Sr4ZnIn (P4/mmm)

The starting structure is a calculated one from the Alexandria database (agm005807776).

The geometry is from r2SCAN (our DFT code, 500 eV cutoff) under symmetry constraints. Values from PBEsol (our DFT code) follow a separate relaxation.

Computing times, on virtual CPUs of a shared AMD EPYC server
Method | k-points | One run
r2SCAN (our DFT code) | 9×9×3 | 42 s on 1 CPU
PBEsol (our DFT code) | 9×9×3 | 21 s on 1 CPU
MS0 (VASP) | 9×9×3 | not given
HSE06 (our DFT code) | 7×7×3 | 47 s on 4 CPUs
One run is the wall time to compute the 6-atom cell from scratch, at fixed geometry with those k-points, plus any analysis of its bands, orbitals and charges, which differs between methods.

The plasma energy is the unscreened one, from the bands' slopes on the Fermi surface, which was sampled on a fine grid of its own, and not on the k-mesh. It is not the plasmon's energy, which is shifted by transitions between bands. Among metals that have been measured, Drude fits to optical data mostly come within 10% of such values for simple and noble metals. They are up to about 40% lower for transition metals and their compounds, and lower still for strongly correlated ones. The mean over directions is a root mean square. The resistivity is only the part that phonons cause in a perfect, ordered crystal, by the Boltzmann equation with harmonic phonons and no thermal expansion. In tests, half of 74 compounds measured 1.1 to 2 times r2SCAN's value, or 1.2 to 2.1 times PBEsol's, in part from their defects. A quarter measured more, carbides often several times as much, and a few about a third less than was computed. The mean over directions is the inverse of the mean conductivity, and is near a polycrystal's value.

Property | Method and value
Formation energy (eV/atom) | r2SCAN gives −0.259, PBEsol gives −0.216
Volume per atom (Å³) | r2SCAN gives 39.24, PBEsol gives 37.03
Resistivity from phonons at 300 K (mean over directions), in μΩ cm | r2SCAN gives 44.0, PBEsol gives 35.0
Drude plasma energy (mean over directions), in eV | r2SCAN gives 3.40, PBEsol gives 3.28

It has no band gap in r2SCAN. It has none in HSE06 either.

At 0 K, r2SCAN finds no imaginary vibration in a supercell of 108 atoms, though the machine-learned potential PET-MAD-S 1.6 finds a vibration that is very soft or unstable.

The crystal is tetragonal (P4/mmm). Its primitive cell in extended XYZ format, in Å:
6
Lattice="4.0296 0 0 0 4.0296 0 0 0 14.5012" pbc="T T T"
Zn 0 0 0
Sr 0 0 5.257
Sr 0 0 9.244
Sr 2.015 2.015 1.835
Sr 2.015 2.015 12.666
In 2.015 2.015 7.251